Relaxed structures: Fe7Ni

Biaxial strain was applied to Fe7Ni in the (001) plane. Positive strain is tensile. Indices refer to the conventional cell of the ordered crystal (Cmmm). On the cubic axes of the simpler crystal in which Fe and Ni aren't told apart, (001) is of the type {110}. The atoms and the rest of the lattice relaxed, so that the only stress is the imposed one.

Fe7Ni (Cmmm), spin-polarized, relaxed in PBEsol (VASP):
{"group": "Cmmm", "cell": {"a": 2.805, "b": 3.928, "c": 15.722}, "sites": [["Fe", "2d", 0, 0, 0.5], ["Fe", "4k", 0, 0, 0.2502], ["Fe", "4l", 0, 0.5, 0.1245], ["Fe", "4l", 0, 0.5, 0.3754], ["Ni", "2a", 0, 0, 0]]}

Fe7Ni (Cmmm), +1.2% biaxial strain in the (001) plane, spin-polarized, relaxed in PBEsol (VASP):
{"group": "Cmmm", "cell": {"a": 2.839, "b": 3.975, "c": 15.576}, "sites": [["Fe", "2d", 0, 0, 0.5], ["Fe", "4k", 0, 0, 0.2503], ["Fe", "4l", 0, 0.5, 0.1246], ["Fe", "4l", 0, 0.5, 0.3755], ["Ni", "2a", 0, 0, 0]]}

Fe7Ni (Cmmm), +2.4% biaxial strain in the (001) plane, spin-polarized, relaxed in PBEsol (VASP):
{"group": "Cmmm", "cell": {"a": 2.872, "b": 4.023, "c": 15.428}, "sites": [["Fe", "2d", 0, 0, 0.5], ["Fe", "4k", 0, 0, 0.2504], ["Fe", "4l", 0, 0.5, 0.1247], ["Fe", "4l", 0, 0.5, 0.3756], ["Ni", "2a", 0, 0, 0]]}

Fe7Ni (Cmmm), +3.6% biaxial strain in the (001) plane, spin-polarized, relaxed in PBEsol (VASP):
{"group": "Cmmm", "cell": {"a": 2.906, "b": 4.07, "c": 15.278}, "sites": [["Fe", "2d", 0, 0, 0.5], ["Fe", "4k", 0, 0, 0.2503], ["Fe", "4l", 0, 0.5, 0.1247], ["Fe", "4l", 0, 0.5, 0.3756], ["Ni", "2a", 0, 0, 0]]}

Fe7Ni (Cmmm), +3.6% biaxial strain in the (001) plane, other dimensions held, spin-polarized, relaxed in PBEsol (VASP):
{"group": "Cmmm", "cell": {"a": 2.906, "b": 4.07, "c": 15.723}, "sites": [["Fe", "2d", 0, 0, 0.5], ["Fe", "4k", 0, 0, 0.2504], ["Fe", "4l", 0, 0.5, 0.1247], ["Fe", "4l", 0, 0.5, 0.3758], ["Ni", "2a", 0, 0, 0]]}
